Computed properties of SrCdZnSi2 (I-4m2)

This crystal was built from SrAgZnSi2 (I-4m2) by replacing Ag by Cd.

Method
r2SCAN: meta-GGA DFT (our DFT code), gave the structure
PBEsol: plane-wave DFT (our DFT code), relaxed for itself

Computing times, on virtual CPUs of a shared AMD EPYC server
Method | k-points | One run
r2SCAN (our DFT code) | 9×9×9 | 61 s on 1 CPU
PBEsol (our DFT code) | 9×9×9 | 33 s on 1 CPU
SCAN (VASP) | 9×9×9 | not given
OFR2 (VASP) | 9×9×9 | not given
HSE12s (our DFT code) | 7×7×7 | 62 s on 4 CPUs
HSE06 (our DFT code) | 7×7×7 | 67 s on 4 CPUs
One run is the wall time to compute the 5-atom cell from scratch, at fixed geometry with those k-points, plus any analysis of its bands, orbitals and charges, which differs between methods.

The plasma energy is the unscreened one, from the bands' slopes on the Fermi surface, which was sampled on a fine grid of its own, and not on the k-mesh. It is not the plasmon's energy, which is shifted by transitions between bands. Among metals that have been measured, Drude fits to optical data mostly come within 10% of such values for simple and noble metals. They are up to about 40% lower for transition metals and their compounds, and lower still for strongly correlated ones. The mean over directions is a root mean square. The product ρλ of resistivity and mean free path follows from the Fermi surface alone, which was sampled on a fine grid of its own, and not on the k-mesh. It assumes one mean free path λ for all electrons, and gives neither ρ nor λ by itself. The smaller it is, the less resistivity a thin film's or wire's surfaces add. As a guide to real films it is rough: among metals that have been measured, fits to resistivity against thickness match it for some, and are larger for most, at times tenfold. The mean over directions is a harmonic one.

Structure
The crystal is tetragonal (I-4m2). Its primitive cell in extended XYZ format, in Å:
5
Lattice="-4.4623 0 0 0 4.4623 0 2.2311 -2.2311 -5.2328" pbc="T T T"
Si -2.231 2.231 -1.185
Si 0 0 -4.048
Zn -2.231 0 -2.616
Sr 0 0 0
Cd 0 2.231 -2.616

Stability
At 0 K, PBEsol finds an imaginary vibration in a supercell of 135 atoms, which may only come from too few k-points.

Properties
Property | Method and value
Formation energy (eV/atom) | r2SCAN gives −0.278, PBEsol gives −0.276
Volume per atom (Å³) | r2SCAN gives 20.84, PBEsol gives 20.23
Drude plasma energy (mean over directions), in eV | r2SCAN gives 3.71, PBEsol gives 3.92
Resistivity times mean free path, ρλ (mean over directions), in 10⁻¹⁶ Ω m² | r2SCAN gives 31.9, PBEsol gives 27.3

It has no band gap in r2SCAN. It has none in HSE12s or HSE06 either.